Hexagonal Ti2SbP2 from first principles

Ti2SbP2 was modelled from Cr2SbP2 (P63/mmc; itself made from Ni2SbTe2 by substitution) by replacing Cr by Ti.

How was it computed?
Structure relaxed by rev-vdW-DF2 in the program VASP.

Computing times, on virtual CPUs of a shared server
Method | k-points | One run
rev-vdW-DF2 (VASP) | 11×11×2 | 2.9 min on 4 CPUs
One run is the wall time to compute the 10-atom cell from scratch, at fixed geometry with those k-points, plus any analysis of its bands, orbitals and charges, which differs between methods.

A machine-learned potential finds that this structure, once disturbed, distorts and gains at least 126 meV per atom. The density of states is a broadened average over interpolated bands, and can be 20% or more from the value at the Fermi level itself. The orbitals' densities at the program's own Fermi level add up to more than the rev-vdW-DF2 density of states. Two such values in three are over 10% too low, and some by half. The formation energy's elemental references include orthorhombic P.

Where are the atoms?
The crystal is hexagonal (P63/mmc). Its primitive cell in POSCAR format:
Ti2SbP2
1.0
3.4679 0 0
-1.7339 3.0033 0
0 0 18.825
P Ti Sb
4 4 2
Direct
0.3333 0.6667 0.5687
0.6667 0.3333 0.0687
0.6667 0.3333 0.4313
0.3333 0.6667 0.9313
0 0 0.1384
0 0 0.6384
0 0 0.8616
0 0 0.3616
0.3333 0.6667 0.25
0.6667 0.3333 0.75

What does the calculation predict?
Formation energy (eV/atom): rev-vdW-DF2 gives −0.438
Volume per atom (Å³): rev-vdW-DF2 gives 19.61
Density of states at E_F (states/eV per atom): rev-vdW-DF2 gives 0.30

It has no band gap in rev-vdW-DF2.